Relaxed structures: DyWO4

In DyWO4, every Dy atom was replaced by Sc, Er or Yb. Each began in the structure of DyWO4, and the atoms and the lattice relaxed within its symmetry.

ErWO4 (Cmmm), spin-polarized, relaxed in HSE06:
{"group": "Cmmm", "cell": {"a": 6.754, "b": 6.932, "c": 3.293}, "sites": [["Er", "2a", 0, 0, 0], ["O", "4h", 0.2217, 0, 0.5], ["O", "4i", 0, 0.3243, 0], ["W", "2c", 0, 0.5, 0.5]]}

YbWO4 (Cmmm), relaxed in r2SCAN:
{"group": "Cmmm", "cell": {"a": 6.935, "b": 7.101, "c": 3.118}, "sites": [["O", "4h", 0.2303, 0, 0.5], ["O", "4i", 0, 0.3198, 0], ["W", "2c", 0, 0.5, 0.5], ["Yb", "2a", 0, 0, 0]]}

YbWO4 (Cmmm), relaxed in HSE06:
{"group": "Cmmm", "cell": {"a": 7.035, "b": 7.211, "c": 3.107}, "sites": [["O", "4h", 0.238, 0, 0.5], ["O", "4i", 0, 0.3255, 0], ["W", "2c", 0, 0.5, 0.5], ["Yb", "2a", 0, 0, 0]]}

ScWO4 (Cmmm), held on the lattice of DyWO4, relaxed in PBEsol:
{"group": "Cmmm", "cell": {"a": 6.865, "b": 6.954, "c": 3.254}, "sites": [["O", "4h", 0.215, 0, 0.5], ["O", "4i", 0, 0.3187, 0], ["Sc", "2a", 0, 0, 0], ["W", "2c", 0, 0.5, 0.5]]}

ScWO4 (Cmmm), held on the lattice of DyWO4, relaxed in r2SCAN:
{"group": "Cmmm", "cell": {"a": 6.872, "b": 6.948, "c": 3.288}, "sites": [["O", "4h", 0.2163, 0, 0.5], ["O", "4i", 0, 0.3189, 0], ["Sc", "2a", 0, 0, 0], ["W", "2c", 0, 0.5, 0.5]]}

ScWO4 (Cmmm), held on the lattice of DyWO4, relaxed in HSE06:
{"group": "Cmmm", "cell": {"a": 6.839, "b": 6.967, "c": 3.292}, "sites": [["O", "4h", 0.217, 0, 0.5], ["O", "4i", 0, 0.3182, 0], ["Sc", "2a", 0, 0, 0], ["W", "2c", 0, 0.5, 0.5]]}
